Relaxed structures: BaSrZn2

In BaSrZn2, every Zn atom was replaced by Cd or In. Each began in the structure of BaSrZn2, and the atoms and the lattice relaxed within its symmetry.

BaSrZn2 (R3m), relaxed in LDA (GPAW):
{"group": "R3m", "cell": {"a": 4.45, "c": 23.206}, "sites": [["Ba", "3a", 0, 0, 0.9996], ["Sr", "3a", 0, 0, 0.1723], ["Zn", "3a", 0, 0, 0.424], ["Zn", "3a", 0, 0, 0.7571]]}

BaSrZn2 (R3m), relaxed in SOGGA (VASP):
{"group": "R3m", "cell": {"a": 4.524, "c": 23.571}, "sites": [["Ba", "3a", 0, 0, 0.999], ["Sr", "3a", 0, 0, 0.8282], ["Zn", "3a", 0, 0, 0.2434], ["Zn", "3a", 0, 0, 0.5764]]}

BaSrZn2 (R3m), relaxed in r2SCAN+SOC (our DFT code):
{"group": "R3m", "cell": {"a": 4.591, "c": 24.415}, "sites": [["Ba", "3a", 0, 0, 0.0017], ["Sr", "3a", 0, 0, 0.1704], ["Zn", "3a", 0, 0, 0.4239], ["Zn", "3a", 0, 0, 0.757]]}

BaSrZn2 (R3m), relaxed in HSEsol (our DFT code):
{"group": "R3m", "cell": {"a": 4.609, "c": 23.846}, "sites": [["Ba", "3a", 0, 0, 0.9987], ["Sr", "3a", 0, 0, 0.8289], ["Zn", "3a", 0, 0, 0.2432], ["Zn", "3a", 0, 0, 0.5762]]}

BaSrZn2 (R3m), relaxed in HSE06 (our DFT code):
{"group": "R3m", "cell": {"a": 4.68, "c": 24.252}, "sites": [["Ba", "3a", 0, 0, 0.999], ["Sr", "3a", 0, 0, 0.8287], ["Zn", "3a", 0, 0, 0.2431], ["Zn", "3a", 0, 0, 0.5762]]}

BaSrZn2 (R3m), relaxed in WC (SIESTA):
{"group": "R3m", "cell": {"a": 4.503, "c": 23.253}, "sites": [["Ba", "3a", 0, 0, 0], ["Sr", "3a", 0, 0, 0.173], ["Zn", "3a", 0, 0, 0.4231], ["Zn", "3a", 0, 0, 0.7568]]}

BaSrCd2 (R3m), relaxed in PBEsol (our DFT code):
{"group": "R3m", "cell": {"a": 4.972, "c": 22.35}, "sites": [["Ba", "3a", 0, 0, 0.0032], ["Cd", "3a", 0, 0, 0.242], ["Cd", "3a", 0, 0, 0.5757], ["Sr", "3a", 0, 0, 0.826]]}

BaSrCd2 (R3m), relaxed in SOGGA (VASP):
{"group": "R3m", "cell": {"a": 4.965, "c": 22.251}, "sites": [["Ba", "3a", 0, 0, 0.9966], ["Cd", "3a", 0, 0, 0.4242], ["Cd", "3a", 0, 0, 0.7578], ["Sr", "3a", 0, 0, 0.1744]]}

BaSrCd2 (R3m), relaxed in r2SCAN+SOC (our DFT code):
{"group": "R3m", "cell": {"a": 5.026, "c": 23.322}, "sites": [["Ba", "3a", 0, 0, 0.9979], ["Cd", "3a", 0, 0, 0.4245], ["Cd", "3a", 0, 0, 0.7581], ["Sr", "3a", 0, 0, 0.1725]]}

BaSrCd2 (R3m), relaxed in HSEsol (our DFT code):
{"group": "R3m", "cell": {"a": 5.014, "c": 22.742}, "sites": [["Ba", "3a", 0, 0, 0.0021], ["Cd", "3a", 0, 0, 0.2422], ["Cd", "3a", 0, 0, 0.5756], ["Sr", "3a", 0, 0, 0.8272]]}

BaSrCd2 (R3m), relaxed in HSE06 (our DFT code):
{"group": "R3m", "cell": {"a": 5.089, "c": 23.196}, "sites": [["Ba", "3a", 0, 0, 0.9978], ["Cd", "3a", 0, 0, 0.4243], ["Cd", "3a", 0, 0, 0.7579], ["Sr", "3a", 0, 0, 0.173]]}

BaSrIn2 (R3m), relaxed in PBEsol (our DFT code):
{"group": "R3m", "cell": {"a": 5.085, "c": 19.898}, "sites": [["Ba", "3a", 0, 0, 0.0164], ["In", "3a", 0, 0, 0.2181], ["In", "3a", 0, 0, 0.5964], ["Sr", "3a", 0, 0, 0.8161]]}

BaSrIn2 (R3m), relaxed in LDA (GPAW):
{"group": "R3m", "cell": {"a": 5.005, "c": 19.376}, "sites": [["Ba", "3a", 0, 0, 0.9822], ["In", "3a", 0, 0, 0.4039], ["In", "3a", 0, 0, 0.7818], ["Sr", "3a", 0, 0, 0.185]]}

BaSrIn2 (R3m), relaxed in SOGGA (VASP):
{"group": "R3m", "cell": {"a": 5.059, "c": 19.821}, "sites": [["Ba", "3a", 0, 0, 0.9834], ["In", "3a", 0, 0, 0.4044], ["In", "3a", 0, 0, 0.7804], ["Sr", "3a", 0, 0, 0.1848]]}

BaSrIn2 (R3m), relaxed in r2SCAN+SOC (our DFT code):
{"group": "R3m", "cell": {"a": 5.136, "c": 20.621}, "sites": [["Ba", "3a", 0, 0, 0.0151], ["In", "3a", 0, 0, 0.2174], ["In", "3a", 0, 0, 0.5965], ["Sr", "3a", 0, 0, 0.818]]}

BaSrIn2 (R3m), relaxed in HSEsol (our DFT code):
{"group": "R3m", "cell": {"a": 5.069, "c": 20.322}, "sites": [["Ba", "3a", 0, 0, 0.0153], ["In", "3a", 0, 0, 0.2187], ["In", "3a", 0, 0, 0.5963], ["Sr", "3a", 0, 0, 0.8167]]}

BaSrIn2 (R3m), relaxed in HSE06 (our DFT code):
{"group": "R3m", "cell": {"a": 5.136, "c": 20.831}, "sites": [["Ba", "3a", 0, 0, 0.0143], ["In", "3a", 0, 0, 0.2187], ["In", "3a", 0, 0, 0.5963], ["Sr", "3a", 0, 0, 0.8178]]}

BaSrIn2 (R3m), relaxed in WC (SIESTA):
{"group": "R3m", "cell": {"a": 5.091, "c": 19.746}, "sites": [["Ba", "3a", 0, 0, 0.0168], ["In", "3a", 0, 0, 0.2173], ["In", "3a", 0, 0, 0.5977], ["Sr", "3a", 0, 0, 0.8153]]}

BaSrCd2 (R3m), held on the lattice of BaSrZn2, relaxed in r2SCAN (our DFT code):
{"group": "R3m", "cell": {"a": 4.596, "c": 24.381}, "sites": [["Ba", "3a", 0, 0, 0.0076], ["Cd", "3a", 0, 0, 0.2434], ["Cd", "3a", 0, 0, 0.5747], ["Sr", "3a", 0, 0, 0.8212]]}

BaSrCd2 (R3m), held on the lattice of BaSrZn2, relaxed in PBEsol (our DFT code):
{"group": "R3m", "cell": {"a": 4.537, "c": 23.577}, "sites": [["Ba", "3a", 0, 0, 0.0084], ["Cd", "3a", 0, 0, 0.2435], ["Cd", "3a", 0, 0, 0.5748], ["Sr", "3a", 0, 0, 0.8202]]}

BaSrCd2 (R3m), held on the lattice of BaSrZn2, relaxed in SOGGA (VASP):
{"group": "R3m", "cell": {"a": 4.524, "c": 23.563}, "sites": [["Ba", "3a", 0, 0, 0.0084], ["Cd", "3a", 0, 0, 0.2438], ["Cd", "3a", 0, 0, 0.5749], ["Sr", "3a", 0, 0, 0.82]]}

BaSrCd2 (R3m), held on the lattice of BaSrZn2, relaxed in r2SCAN+SOC (our DFT code):
{"group": "R3m", "cell": {"a": 4.594, "c": 24.39}, "sites": [["Ba", "3a", 0, 0, 0.0076], ["Cd", "3a", 0, 0, 0.2434], ["Cd", "3a", 0, 0, 0.5748], ["Sr", "3a", 0, 0, 0.8213]]}

BaSrCd2 (R3m), held on the lattice of BaSrZn2, relaxed in HSEsol (our DFT code):
{"group": "R3m", "cell": {"a": 4.609, "c": 23.839}, "sites": [["Ba", "3a", 0, 0, 0.9928], ["Cd", "3a", 0, 0, 0.4248], ["Cd", "3a", 0, 0, 0.7568], ["Sr", "3a", 0, 0, 0.1786]]}

BaSrCd2 (R3m), held on the lattice of BaSrZn2, relaxed in HSE06 (our DFT code):
{"group": "R3m", "cell": {"a": 4.681, "c": 24.243}, "sites": [["Ba", "3a", 0, 0, 0.0071], ["Cd", "3a", 0, 0, 0.2431], ["Cd", "3a", 0, 0, 0.5753], ["Sr", "3a", 0, 0, 0.8215]]}
